Crystal record: Ti2NiAs (P21/m)

This crystal was modelled from Ta2NiAs (P21/m) by replacing Ta by Ti.

How was it computed?
We optimised the atoms and lattice with plane-wave r2SCAN in VASP, keeping the symmetry. For comparison we relaxed it with PBEsol (GPAW) and the machine-learned potential MACE-MPA-0.

Computing times, on virtual CPUs of a shared Intel Xeon server
Method | k-points | One run
r2SCAN (VASP) | 8×11×6 | not given
r2SCAN (GPAW) | 8×11×6 | 9.9 min on 8 CPUs
PBEsol (GPAW) | 8×11×6 | 3.3 min on 8 CPUs
MACE-MPA-0 | n/a | under 1 s on 1 CPU
One run is the wall time to compute the 8-atom cell from scratch, at fixed geometry with those k-points, plus any analysis of its bands, orbitals and charges, which differs between methods.

The properties listed below are for a state with no moment on Ni. The density of states is a broadened average over interpolated bands, and can be 20% or more from the value at the Fermi level itself.

Where are the atoms?
The crystal is monoclinic (P21/m). Its primitive cell in fractional coordinates:
a, b, c = 5, 3.567, 7.155 Å; α, β, γ = 90°, 111.2°, 90°
Ni 0.6699 0.75 0.3031
Ni 0.3301 0.25 0.6969
As 0.6628 0.75 0.7929
As 0.3372 0.25 0.2071
Ti 0.2007 0.75 0.4321
Ti 0.7993 0.25 0.5679
Ti 0.2184 0.75 0.9218
Ti 0.7816 0.25 0.0782

What does the calculation predict?
Property | r2SCAN | PBEsol | MACE-MPA-0
Formation energy (eV/atom) | −0.762 | −0.736 | −0.692
Volume per atom (Å³) | 14.87 | 14.53 | 14.78
Bulk modulus (GPa) | n/a | n/a | 136
Density of states at E_F (states/eV per atom) | 0.74 | 0.84 | n/a

It has no band gap in r2SCAN, and the states at the Fermi level are mainly Ti d and Ni d.

What is known of its stability?
At 0 K, MACE-MPA-0 finds no imaginary vibration in a supercell of 64 atoms.